Relaxed structures: La4Y4Sc

Films of La4Y4Sc were cut with (100) or (101) faces. Each has the bulk's composition, and bare surfaces. Indices refer to the conventional cell of the ordered crystal (I4/mmm). The in-plane lattice was held at the bulk's, and all atoms relaxed.

La4Y4Sc (I4/mmm), relaxed in PBEsol+SOC (our DFT code):
{"group": "I4/mmm", "cell": {"a": 10.619, "c": 5.068}, "sites": [["La", "8i", 0, 0.3336, 0], ["Sc", "2a", 0, 0, 0], ["Y", "8h", 0.1623, 0.1623, 0.5]]}

La4Y4Sc (I4/mmm), relaxed in vdW-DF (SIESTA):
{"group": "I4/mmm", "cell": {"a": 10.98, "c": 5.231}, "sites": [["La", "8i", 0, 0.3263, 0], ["Sc", "2a", 0, 0, 0], ["Y", "8h", 0.1618, 0.1618, 0.5]]}

The (100) surface of La4Y4Sc (I4/mmm), 10.6 Å film, relaxed in PBEsol (Quantum ESPRESSO):
18
Lattice="10.6266 0 0 0 5.0706 0 0 0 21.8341" pbc="T T F"
La 0 0 6.513
Y 3.607 0 6.625
Y 7.02 0 6.625
La 1.802 2.535 8.306
Sc 5.313 2.535 8.316
La 8.825 2.535 8.306
La 0 0 9.996
Y 3.594 0 9.966
Y 7.032 0 9.966
La 5.313 2.535 11.838
Y 1.719 2.535 11.868
Y 8.908 2.535 11.868
Sc 0 0 13.518
La 3.512 0 13.528
La 7.115 0 13.528
Y 1.707 2.535 15.21
Y 8.92 2.535 15.21
La 5.313 2.535 15.321

The (100) surface of La4Y4Sc (I4/mmm), 10.6 Å film, relaxed in PBEsol+SOC (our DFT code):
18
Lattice="10.6186 0 0 0 5.0683 0 0 0 21.8341" pbc="T T F"
La 0 0 6.522
Y 3.602 0 6.63
Y 7.016 0 6.63
La 1.796 2.534 8.308
Sc 5.309 2.534 8.319
La 8.823 2.534 8.308
La 0 0 9.997
Y 3.592 0 9.969
Y 7.027 0 9.969
La 5.309 2.534 11.837
Y 1.718 2.534 11.865
Y 8.901 2.534 11.865
Sc 0 0 13.516
La 3.514 0 13.526
La 7.105 0 13.526
Y 1.707 2.534 15.204
Y 8.912 2.534 15.204
La 5.309 2.534 15.312

The (100) surface of La4Y4Sc (I4/mmm), 10.6 Å film, relaxed in r2SCAN (our DFT code):
18
Lattice="10.8827 0 0 0 5.1854 0 0 0 21.8341" pbc="T T F"
La 0 0 6.396
Y 3.704 0 6.533
Y 7.179 0 6.533
Sc 5.441 2.593 8.24
La 1.837 2.593 8.279
La 9.046 2.593 8.279
Y 3.689 0 9.928
Y 7.194 0 9.928
La 0 0 9.963
Y 1.753 2.593 11.906
La 5.441 2.593 11.871
Y 9.13 2.593 11.906
Sc 0 0 13.594
La 3.604 0 13.555
La 7.278 0 13.555
Y 1.737 2.593 15.301
Y 9.145 2.593 15.301
La 5.441 2.593 15.438

The (100) surface of La4Y4Sc (I4/mmm), 10.6 Å film, relaxed in vdW-DF (SIESTA):
18
Lattice="10.9809 0 0 0 5.2303 0 0 0 21.8341" pbc="T T F"
La 0 0 6.3
Y 3.752 0 6.529
Y 7.229 0 6.529
La 1.906 2.615 8.2
La 9.075 2.615 8.2
Sc 5.49 2.615 8.256
Y 3.727 0 9.94
Y 7.254 0 9.94
La 0 0 10.003
La 5.49 2.615 11.831
Y 1.763 2.615 11.894
Y 9.217 2.615 11.894
Sc 0 0 13.579
La 3.584 0 13.634
La 7.397 0 13.634
Y 1.739 2.615 15.305
Y 9.242 2.615 15.305
La 5.49 2.615 15.534

The (101) surface of La4Y4Sc (I4/mmm), 9.1 Å film, relaxed in PBEsol (Quantum ESPRESSO):
18
Lattice="7.9303 0.0006 0 -0.8111 7.8887 0 0 0 20.6647" pbc="T T F"
La 4.163 3.4 6.586
Y 1.358 1.081 6.73
Y 6.183 6.428 6.73
La 0.677 4.167 8.032
La 3.043 6.789 8.032
Sc 6.335 1.44 8.31
La -0.107 7.253 9.524
Y 3.115 1.963 9.566
Y 5.485 4.59 9.566
Y -0.054 2.432 11.099
La 2.356 5.031 11.14
Y 4.694 7.695 11.099
Sc 4.655 2.956 12.355
La 2.383 0.228 12.633
La 7.136 5.495 12.633
Y 1.702 3.314 13.934
Y 3.996 5.857 13.934
La 6.827 0.996 14.079

The (101) surface of La4Y4Sc (I4/mmm), 9.1 Å film, relaxed in PBEsol+SOC (our DFT code):
18
Lattice="7.9246 0.0004 0 -0.8108 7.883 0 0 0 20.6647" pbc="T T F"
La 4.151 3.406 6.593
Y 1.359 1.078 6.734
Y 6.18 6.421 6.734
La 0.68 4.166 8.033
La 3.04 6.781 8.033
Sc 6.33 1.439 8.308
La -0.103 7.244 9.529
Y 3.113 1.96 9.569
Y 5.483 4.586 9.569
Y -0.055 2.432 11.096
La 2.35 5.031 11.135
Y 4.689 7.689 11.096
Sc 4.653 2.953 12.356
La 2.378 0.226 12.632
La 7.132 5.495 12.632
Y 1.699 3.314 13.93
Y 3.991 5.854 13.93
La 6.832 0.987 14.072

The (101) surface of La4Y4Sc (I4/mmm), 9.1 Å film, relaxed in vdW-DF (SIESTA):
18
Lattice="8.1932 0.002 0 -0.8367 8.1504 0 0 0 20.6647" pbc="T T F"
La 4.43 3.398 6.466
Y 1.373 1.116 6.641
Y 6.387 6.672 6.641
La 0.652 4.255 7.882
La 3.191 7.069 7.882
Sc 6.559 1.477 8.302
Y 3.231 2.024 9.534
Y 5.674 4.732 9.534
La -0.106 7.491 9.534
Y -0.068 2.518 11.13
La 2.432 5.201 11.131
Y 4.845 7.963 11.13
Sc 4.797 3.067 12.363
La 2.511 0.287 12.783
La 7.328 5.626 12.783
Y 1.789 3.425 14.023
Y 4.132 6.022 14.023
La 6.926 1.146 14.198
